Relaxed structures: TiFe2Cd

In TiFe2Cd, every Cd atom was replaced by Zn or In. Each began in the structure of TiFe2Cd, and the atoms and the lattice relaxed within its symmetry.

TiFe2Cd (P4/mmm), spin-polarized, relaxed in PBEsol (our DFT code) (doubtful):
{"group": "P4/mmm", "cell": {"a": 3.073, "c": 5.868}, "sites": [["Cd", "1a", 0, 0, 0], ["Fe", "2h", 0.5, 0.5, 0.2882], ["Ti", "1b", 0, 0, 0.5]]}

TiFe2Cd (P4/mmm), spin-polarized, relaxed in r2SCAN+rVV10 (our DFT code) (doubtful):
{"group": "P4/mmm", "cell": {"a": 3.149, "c": 6.014}, "sites": [["Cd", "1a", 0, 0, 0], ["Fe", "2h", 0.5, 0.5, 0.281], ["Ti", "1b", 0, 0, 0.5]]}

TiFe2Cd (P4/mmm), spin-polarized, relaxed in MS1 (VASP) (doubtful):
{"group": "P4/mmm", "cell": {"a": 3.223, "c": 5.778}, "sites": [["Cd", "1a", 0, 0, 0], ["Fe", "2h", 0.5, 0.5, 0.2858], ["Ti", "1b", 0, 0, 0.5]]}

TiFe2Zn (P4/mmm), spin-polarized, relaxed in PBEsol (our DFT code) (doubtful):
{"group": "P4/mmm", "cell": {"a": 3.007, "c": 5.432}, "sites": [["Fe", "2h", 0.5, 0.5, 0.246], ["Ti", "1b", 0, 0, 0.5], ["Zn", "1a", 0, 0, 0]]}

TiFe2Zn (P4/mmm), spin-polarized, relaxed in r2SCAN+rVV10 (our DFT code) (doubtful):
{"group": "P4/mmm", "cell": {"a": 3.098, "c": 5.42}, "sites": [["Fe", "2h", 0.5, 0.5, 0.2395], ["Ti", "1b", 0, 0, 0.5], ["Zn", "1a", 0, 0, 0]]}

TiFe2In (P4/mmm), spin-polarized, relaxed in r2SCAN+rVV10 (our DFT code) (doubtful):
{"group": "P4/mmm", "cell": {"a": 3.19, "c": 5.953}, "sites": [["Fe", "2h", 0.5, 0.5, 0.2862], ["In", "1a", 0, 0, 0], ["Ti", "1b", 0, 0, 0.5]]}

TiFe2Zn (P4/mmm), held on the lattice of TiFe2Cd, spin-polarized, relaxed in r2SCAN (our DFT code) (doubtful):
{"group": "P4/mmm", "cell": {"a": 3.165, "c": 6.046}, "sites": [["Fe", "2h", 0.5, 0.5, 0.2458], ["Ti", "1b", 0, 0, 0.5], ["Zn", "1a", 0, 0, 0]]}

TiFe2Zn (P4/mmm), held on the lattice of TiFe2Cd, spin-polarized, relaxed in PBEsol (our DFT code) (doubtful):
{"group": "P4/mmm", "cell": {"a": 3.073, "c": 5.868}, "sites": [["Fe", "2h", 0.5, 0.5, 0.2579], ["Ti", "1b", 0, 0, 0.5], ["Zn", "1a", 0, 0, 0]]}

TiFe2Zn (P4/mmm), held on the lattice of TiFe2Cd, spin-polarized, relaxed in r2SCAN+rVV10 (our DFT code) (doubtful):
{"group": "P4/mmm", "cell": {"a": 3.149, "c": 6.014}, "sites": [["Fe", "2h", 0.5, 0.5, 0.2453], ["Ti", "1b", 0, 0, 0.5], ["Zn", "1a", 0, 0, 0]]}
